Relaxed structures: PdNiSi2

Films of PdNiSi2 with (001) faces were cut to different thicknesses. Each has the bulk's composition, and bare surfaces. Indices refer to the conventional cell of the ordered crystal (P21/m). The in-plane lattice was held at the bulk's, and all atoms relaxed.

The (001) surface of PdNiSi2 (P21/m), 5.9 Å film, relaxed in PBE:
8
Lattice="5.4185 0 0 0 3.4124 0 0 0 18.0112" pbc="T T F"
Si 3.991 0.853 6.635
Ni 5.338 2.559 7.33
Pd 2.684 2.559 7.777
Si 0.912 0.853 8.508
Si 4.461 2.559 9.504
Pd 2.688 0.853 10.235
Ni 0.034 0.853 10.681
Si 1.382 2.559 11.376

The (001) surface of PdNiSi2 (P21/m), 11.8 Å film, relaxed in PBE:
16
Lattice="5.4185 0 0 0 3.4124 0 0 0 23.9337" pbc="T T F"
Si 3.982 0.853 6.644
Ni 5.345 2.559 7.325
Pd 2.69 2.559 7.791
Si 0.889 0.853 8.511
Si 4.508 2.559 9.486
Pd 2.703 0.853 10.167
Ni 0.003 0.853 10.844
Si 1.56 2.559 11.505
Si 3.767 0.853 12.429
Ni 5.324 2.559 13.089
Pd 2.624 2.559 13.766
Si 0.819 0.853 14.448
Si 4.438 2.559 15.422
Pd 2.637 0.853 16.143
Ni 5.4 0.853 16.608
Si 1.344 2.559 17.29

The (001) surface of PdNiSi2 (P21/m), 17.8 Å film, relaxed in PBE:
24
Lattice="5.4185 0 0 0 3.4124 0 0 0 29.8562" pbc="T T F"
Si 3.972 0.853 6.624
Ni 5.343 2.559 7.338
Pd 2.693 2.559 7.799
Si 0.892 0.853 8.512
Si 4.507 2.559 9.489
Pd 2.703 0.853 10.173
Ni 0.005 0.853 10.856
Si 1.567 2.559 11.515
Si 3.768 0.853 12.437
Ni 5.329 2.559 13.095
Pd 2.629 2.559 13.772
Si 0.803 0.853 14.46
Si 4.477 2.559 15.396
Pd 2.651 0.853 16.084
Ni 5.37 0.853 16.761
Si 1.513 2.559 17.42
Si 3.714 0.853 18.341
Ni 5.275 2.559 19
Pd 2.578 2.559 19.683
Si 0.773 0.853 20.367
Si 4.389 2.559 21.344
Pd 2.588 0.853 22.057
Ni 5.356 0.853 22.518
Si 1.309 2.559 23.232
